Relaxed structures: NbMnAu2

One point defect at a time was put into NbMnAu2: Au-on-Mn antisite; H interstitial. The perfect cell has 32 atoms. Its lattice was held, and the atoms relaxed.

NbMnAu2 (P4/mmm), spin-polarized, relaxed in PBEsol:
{"group": "P4/mmm", "cell": {"a": 2.838, "c": 7.996}, "sites": [["Au", "2h", 0.5, 0.5, 0.2629], ["Mn", "1b", 0, 0, 0.5], ["Nb", "1a", 0, 0, 0]]}

A neutral Au-on-Mn antisite in NbMnAu2 (P4/mmm), 32-atom cell, spin-polarized, relaxed in PBEsol:
{"group": "C2/m", "cell": {"a": 11.354, "b": 11.354, "c": 8.485, "beta": 109.54}, "sites": [["Au", "2d", 0, 0.5, 0.5], ["Au", "8j", 0.0654, 0.1243, 0.2637], ["Au", "8j", 0.0662, 0.3729, 0.2565], ["Au", "8j", 0.1835, 0.1243, 0.7366], ["Au", "8j", 0.1878, 0.3729, 0.7432], ["Mn", "2c", 0, 0, 0.5], ["Mn", "4f", 0.25, 0.25, 0.5], ["Mn", "4h", 0, 0.2486, 0.5], ["Mn", "4i", 0.2488, 0, 0.5], ["Nb", "4i", 0.1244, 0, 0.9997], ["Nb", "4i", 0.1256, 0.5, 0.0002], ["Nb", "8j", 0.1253, 0.2494, 0.0012]]}

A neutral H interstitial in NbMnAu2 (P4/mmm), 32-atom cell, spin-polarized, relaxed in PBEsol:
{"group": "C2/m", "cell": {"a": 11.354, "b": 11.354, "c": 8.485, "beta": 109.54}, "sites": [["Au", "4i", 0.0658, 0, 0.2636], ["Au", "4i", 0.0696, 0.5, 0.2778], ["Au", "4i", 0.1839, 0.5, 0.7365], ["Au", "4i", 0.1843, 0, 0.7368], ["Au", "8j", 0.0656, 0.2501, 0.2625], ["Au", "8j", 0.1848, 0.2498, 0.7391], ["H", "2b", 0, 0.5, 0], ["Mn", "4h", 0, 0.1252, 0.5], ["Mn", "4h", 0, 0.372, 0.5], ["Mn", "8j", 0.2484, 0.1265, 0.4988], ["Nb", "8j", 0.124, 0.1239, 0.0001], ["Nb", "8j", 0.1264, 0.3737, 0.9999]]}
